Crystal record: La2Ni2O5 (Pbam)

This crystal was built from La2Cu2O5 (Pbam) by replacing Cu by Ni.

The geometry is from r2SCAN (VASP, 520 eV cutoff) under symmetry constraints. Values from PBEsol (VASP) follow a separate relaxation.

Computing times, on virtual CPUs of a shared Intel Xeon server
Method | k-points | One run
r2SCAN (VASP) | 6×3×8 | not given
PBEsol (VASP) | 6×3×8 | not given
OFR2 (VASP) | 6×3×8 | not given
HSE06 (VASP) | 3×2×5 | not given
PBEsol+DMFT (w2dynamics) | 10×6×4 | 17 min on 8 CPUs
One run is the wall time to compute the 18-atom cell from scratch, at fixed geometry with those k-points, plus any analysis of its bands, orbitals and charges, which differs between methods. DMFT's k-points and times are for primitive cells, which can have fewer atoms, and one run covers its bands and all the iterations of its loop.

A machine-learned potential finds that this structure, once disturbed, distorts and gains at least 7 meV per atom. The properties listed below are for a state with no moment on Ni. The density of states is a broadened average over interpolated bands, and can be 20% or more from the value at the Fermi level itself.

The crystal is orthorhombic (Pbam). Its primitive cell in fractional coordinates:
a, b, c = 5.383, 10.555, 3.785 Å; α, β, γ = 90°, 90°, 90°
O 0 0 0.5
O 0.5 0.5 0.5
O 0.2179 0.3932 0
O 0.7821 0.6068 0
O 0.7179 0.1068 0
O 0.2821 0.8932 0
O 0.0546 0.7195 0.5
O 0.9454 0.2805 0.5
O 0.5546 0.7805 0.5
O 0.4454 0.2195 0.5
Ni 0.201 0.3967 0.5
Ni 0.799 0.6033 0.5
Ni 0.701 0.1033 0.5
Ni 0.299 0.8967 0.5
La 0.1973 0.1377 0
La 0.8027 0.8623 0
La 0.6973 0.3623 0
La 0.3027 0.6377 0

Method | Formation energy (eV/atom) | Volume per atom (Å³) | Density of states within 0.4 eV of E_F (states/eV per atom)
r2SCAN | −2.529 | 11.95 | 0.26
PBEsol | −2.326 | 11.60 | 0.45

It has no band gap in r2SCAN, and the states at the Fermi level are mainly Ni d. In Quantum ESPRESSO, PBEsol gives a density of states within 0.4 eV of E_F of 0.41 states/eV per atom (while in VASP it gives 0.45 states/eV per atom). The machine-learned potential MACE-MPA-0 disagrees on the volume per atom, giving 13.02 Å³. r2SCAN in the program GPAW has no result, as it didn't converge within the allowed steps. Dynamical mean-field theory (PBEsol+DMFT in w2dynamics; U = 8.9 eV and J = 0.93 eV on Ni d; a static U of 8 eV on O p; no 4f states) describes the paramagnet at 600 K. Such results depend on U and J, and a gap is typically 0.6 eV off. The paramagnet is an insulator, whose states are 57% Ni d just below the gap and 45% just above. It has a gap of about 0.7 eV and unscreened d moments of up to 1.8 μB.

At 0 K, the machine-learned potential MACE-MPA-0 finds it unstable, with imaginary vibration in a supercell of 72 atoms (down to 82i cm⁻¹).